Relaxed structures: Ti2CoIrGe2

In Ti2CoIrGe2, every Ir atom was replaced by Ni or Ru. Each began in the structure of Ti2CoIrGe2, and the atoms and the lattice relaxed within its symmetry.

Ti2CoIrGe2 (Pmc21), relaxed in LDA (VASP):
{"group": "Pmc2_1", "cell": {"a": 3.8, "b": 7.151, "c": 6.171}, "sites": [["Co", "2a", 0, 0.3107, 0.1393], ["Ge", "2a", 0, 0.383, 0.7575], ["Ge", "2b", 0.5, 0.1464, 0.245], ["Ir", "2b", 0.5, 0.1858, 0.8499], ["Ti", "2a", 0, 0.0581, 0.53], ["Ti", "2b", 0.5, 0.4469, 0.4784]]}

Ti2CoIrGe2 (Pmc21), relaxed in r2SCAN+rVV10 (our DFT code):
{"group": "Pmc2_1", "cell": {"a": 3.825, "b": 7.186, "c": 6.24}, "sites": [["Co", "2a", 0, 0.3122, 0.1399], ["Ge", "2a", 0, 0.381, 0.7596], ["Ge", "2b", 0.5, 0.1453, 0.2421], ["Ir", "2b", 0.5, 0.1852, 0.8511], ["Ti", "2a", 0, 0.0585, 0.5283], ["Ti", "2b", 0.5, 0.4458, 0.4789]]}

Ti2CoIrGe2 (Pmc21), relaxed in mBEEF (VASP):
{"group": "Pmc2_1", "cell": {"a": 3.805, "b": 7.145, "c": 6.216}, "sites": [["Co", "2a", 0, 0.3123, 0.1401], ["Ge", "2a", 0, 0.3804, 0.7607], ["Ge", "2b", 0.5, 0.1457, 0.2405], ["Ir", "2b", 0.5, 0.1853, 0.8502], ["Ti", "2a", 0, 0.0592, 0.5287], ["Ti", "2b", 0.5, 0.4452, 0.4797]]}

Ti2CoNiGe2 (Pmc21), relaxed in mBEEF (VASP):
{"group": "Pmc2_1", "cell": {"a": 3.706, "b": 6.997, "c": 6.203}, "sites": [["Co", "2a", 0, 0.3124, 0.1339], ["Ge", "2a", 0, 0.3678, 0.7621], ["Ge", "2b", 0.5, 0.1386, 0.2404], ["Ni", "2b", 0.5, 0.1849, 0.8598], ["Ti", "2a", 0, 0.0589, 0.523], ["Ti", "2b", 0.5, 0.4441, 0.4807]]}

Ti2CoRuGe2 (Pmc21), relaxed in PBEsol (our DFT code):
{"group": "Pmc2_1", "cell": {"a": 3.87, "b": 7.15, "c": 6.125}, "sites": [["Co", "2a", 0, 0.3123, 0.1445], ["Ge", "2a", 0, 0.3771, 0.7611], ["Ge", "2b", 0.5, 0.1458, 0.2406], ["Ru", "2b", 0.5, 0.1879, 0.844], ["Ti", "2a", 0, 0.0524, 0.5265], ["Ti", "2b", 0.5, 0.4523, 0.4833]]}

Ti2CoRuGe2 (Pmc21), relaxed in LDA (VASP):
{"group": "Pmc2_1", "cell": {"a": 3.858, "b": 7.089, "c": 6.099}, "sites": [["Co", "2a", 0, 0.315, 0.1413], ["Ge", "2a", 0, 0.3727, 0.7569], ["Ge", "2b", 0.5, 0.1514, 0.2447], ["Ru", "2b", 0.5, 0.1844, 0.8474], ["Ti", "2a", 0, 0.0458, 0.5237], ["Ti", "2b", 0.5, 0.4594, 0.4859]]}

Ti2CoRuGe2 (Pmc21), relaxed in r2SCAN+rVV10 (our DFT code):
{"group": "Pmc2_1", "cell": {"a": 3.892, "b": 7.122, "c": 6.179}, "sites": [["Co", "2a", 0, 0.3164, 0.1421], ["Ge", "2a", 0, 0.3714, 0.7602], ["Ge", "2b", 0.5, 0.1504, 0.241], ["Ru", "2b", 0.5, 0.1846, 0.8481], ["Ti", "2a", 0, 0.0464, 0.5212], ["Ti", "2b", 0.5, 0.4587, 0.4875]]}

Ti2CoRuGe2 (Pmc21), relaxed in mBEEF (VASP):
{"group": "Pmc2_1", "cell": {"a": 3.889, "b": 7.086, "c": 6.15}, "sites": [["Co", "2a", 0, 0.3153, 0.1444], ["Ge", "2a", 0, 0.3716, 0.7616], ["Ge", "2b", 0.5, 0.1486, 0.2394], ["Ru", "2b", 0.5, 0.1863, 0.8465], ["Ti", "2a", 0, 0.0473, 0.5202], ["Ti", "2b", 0.5, 0.4564, 0.4879]]}

Ti2CoRuGe2 (Pmc21), relaxed in HSE06 (our DFT code):
{"group": "Pmc2_1", "cell": {"a": 3.91, "b": 7.095, "c": 6.169}, "sites": [["Co", "2a", 0, 0.3185, 0.1394], ["Ge", "2a", 0, 0.3658, 0.7576], ["Ge", "2b", 0.5, 0.1535, 0.243], ["Ru", "2b", 0.5, 0.1829, 0.852], ["Ti", "2a", 0, 0.0396, 0.5183], ["Ti", "2b", 0.5, 0.4659, 0.4897]]}

Ti2CoNiGe2 (Pmc21), held on the lattice of Ti2CoIrGe2, relaxed in r2SCAN (our DFT code):
{"group": "Pmc2_1", "cell": {"a": 3.836, "b": 7.2, "c": 6.263}, "sites": [["Co", "2a", 0, 0.3114, 0.1337], ["Ge", "2a", 0, 0.3674, 0.76], ["Ge", "2b", 0.5, 0.1397, 0.2421], ["Ni", "2b", 0.5, 0.1857, 0.8594], ["Ti", "2a", 0, 0.0552, 0.5241], ["Ti", "2b", 0.5, 0.4487, 0.4808]]}

Ti2CoNiGe2 (Pmc21), held on the lattice of Ti2CoIrGe2, relaxed in PBEsol (our DFT code):
{"group": "Pmc2_1", "cell": {"a": 3.821, "b": 7.185, "c": 6.202}, "sites": [["Co", "2a", 0, 0.31, 0.1374], ["Ge", "2a", 0, 0.3693, 0.7607], ["Ge", "2b", 0.5, 0.1375, 0.2414], ["Ni", "2b", 0.5, 0.1872, 0.8566], ["Ti", "2a", 0, 0.0567, 0.5249], ["Ti", "2b", 0.5, 0.446, 0.479]]}

Ti2CoNiGe2 (Pmc21), held on the lattice of Ti2CoIrGe2, relaxed in r2SCAN+rVV10 (our DFT code):
{"group": "Pmc2_1", "cell": {"a": 3.825, "b": 7.186, "c": 6.24}, "sites": [["Co", "2a", 0, 0.3112, 0.1344], ["Ge", "2a", 0, 0.3678, 0.7601], ["Ge", "2b", 0.5, 0.1392, 0.242], ["Ni", "2b", 0.5, 0.186, 0.8589], ["Ti", "2a", 0, 0.0557, 0.5244], ["Ti", "2b", 0.5, 0.4479, 0.4803]]}

Ti2CoNiGe2 (Pmc21), held on the lattice of Ti2CoIrGe2, relaxed in mBEEF (VASP):
{"group": "Pmc2_1", "cell": {"a": 3.804, "b": 7.144, "c": 6.221}, "sites": [["Co", "2a", 0, 0.3103, 0.1348], ["Ge", "2a", 0, 0.3699, 0.7624], ["Ge", "2b", 0.5, 0.1387, 0.2397], ["Ni", "2b", 0.5, 0.1854, 0.8586], ["Ti", "2a", 0, 0.0584, 0.5238], ["Ti", "2b", 0.5, 0.4454, 0.4807]]}

Ti2CoNiGe2 (Pmc21), held on the lattice of Ti2CoIrGe2, relaxed in HSE06 (our DFT code):
{"group": "Pmc2_1", "cell": {"a": 3.826, "b": 7.162, "c": 6.252}, "sites": [["Co", "2a", 0, 0.3117, 0.1298], ["Ge", "2a", 0, 0.3659, 0.7574], ["Ge", "2b", 0.5, 0.1416, 0.2446], ["Ni", "2b", 0.5, 0.1851, 0.863], ["Ti", "2a", 0, 0.0545, 0.5241], ["Ti", "2b", 0.5, 0.4521, 0.481]]}
